Orthorhombic SrSbAs from first principles

SrSbAs was derived from SrBiAs (Cmcm) by replacing Bi by Sb.

Method
Our DFT code relaxed the cell in PBEsol, with our DFT code's soft PAW datasets, plane waves to 420 eV, Gaussian smearing of 0.1 eV. A copy was also relaxed with the machine-learned potential PET-OMat-S.

Computing times, on virtual CPUs of a shared AMD EPYC server
Method | k-points | One run
PBEsol (our DFT code) | 8×8×8 | 56 s on 1 CPU
r2SCAN (GPAW) | 8×8×8 | not given
MS-B86bl (VASP) | 8×8×8 | not given
HSE06 (our DFT code) | 7×7×7 | 72 s on 8 CPUs
PET-OMat-S | n/a | under 1 s on 1 CPU
One run is the wall time to compute the 6-atom cell from scratch, at fixed geometry with those k-points, plus any analysis of its bands, orbitals and charges, which differs between methods.

A machine-learned potential finds that this structure, once disturbed, distorts and gains at least 7 meV per atom. PBEsol: This metal's phonons change too much with the k-mesh or smearing to give. The density of states is a broadened average over interpolated bands, and can be 20% or more from the value at the Fermi level itself.

Properties
Property | PBEsol | PET-OMat-S
Formation energy (eV/atom) | −0.757 | −0.725
Volume per atom (Å³) | 27.89 | 29.25
Density of states at E_F (states/eV per atom) | 0.29 | n/a

It has no band gap in PBEsol, and the states at the Fermi level are mainly Sb p and As p. It has none in HSE06 either. With 11×11×11 k-points in place of 8×8×8, PBEsol gives a density of states at E_F of 0.37 states/eV per atom.

Stability
At 0 K, PBEsol finds it unstable, with imaginary vibration at the zone centre (down to 108i cm⁻¹).

Structure
The crystal is orthorhombic, Cmcm (No. 63), with a = 4.342 Å, b = 18.006 Å, c = 4.280 Å. Its sites are As 4c (0, 0.5370, 1/4); Sr 4c (0, 0.0993, 3/4); Sb 4c (0, 0.2531, 1/4).